Relaxed structures: ZrGe2

Films of ZrGe2 with (010) faces were cut to different thicknesses. Each has the bulk's composition, and bare surfaces. The in-plane lattice was held at the bulk's, and all atoms relaxed.

ZrGe2 (Cmcm), relaxed in PBEsol (GPAW):
{"group": "Cmcm", "cell": {"a": 3.792, "b": 14.875, "c": 3.771}, "sites": [["Ge", "4c", 0, 0.2502, 0.25], ["Ge", "4c", 0, 0.44, 0.75], ["Zr", "4c", 0, 0.1045, 0.75]]}

The (010) surface of ZrGe2 (Cmcm), 7.4 Å film, relaxed in PBEsol (GPAW):
6
Lattice="3.7706 0 0 0 3.7924 0 0 0 18.6515" pbc="T T F"
Ge 2.828 1.896 6.619
Zr 0.943 0 7.164
Ge 2.828 0 9.328
Ge 0.943 1.896 9.324
Zr 2.828 1.896 11.488
Ge 0.943 0 12.032

The (010) surface of ZrGe2 (Cmcm), 14.9 Å film, relaxed in PBEsol (GPAW):
12
Lattice="3.7706 0 0 0 3.7924 0 0 0 26.0892" pbc="T T F"
Ge 2.828 1.896 6.598
Zr 0.943 0 7.177
Ge 2.828 0 9.331
Ge 0.943 1.896 9.32
Zr 2.828 1.896 11.505
Ge 0.943 0 12.141
Ge 2.828 0 13.948
Zr 0.943 1.896 14.584
Ge 0.943 0 16.758
Ge 2.828 1.896 16.769
Zr 2.828 0 18.912
Ge 0.943 1.896 19.491

The (010) surface of ZrGe2 (Cmcm), 22.3 Å film, relaxed in PBEsol (GPAW):
18
Lattice="3.7706 0 0 0 3.7924 0 0 0 33.5269" pbc="T T F"
Ge 2.828 1.896 6.588
Zr 0.943 0 7.17
Ge 2.828 0 9.32
Ge 0.943 1.896 9.314
Zr 2.828 1.896 11.497
Ge 0.943 0 12.136
Ge 2.828 0 13.934
Zr 0.943 1.896 14.595
Ge 0.943 0 16.758
Ge 2.828 1.896 16.769
Zr 2.828 0 18.932
Ge 0.943 1.896 19.593
Ge 2.828 1.896 21.391
Zr 0.943 0 22.03
Ge 2.828 0 24.213
Ge 0.943 1.896 24.207
Zr 2.828 1.896 26.357
Ge 0.943 0 26.939
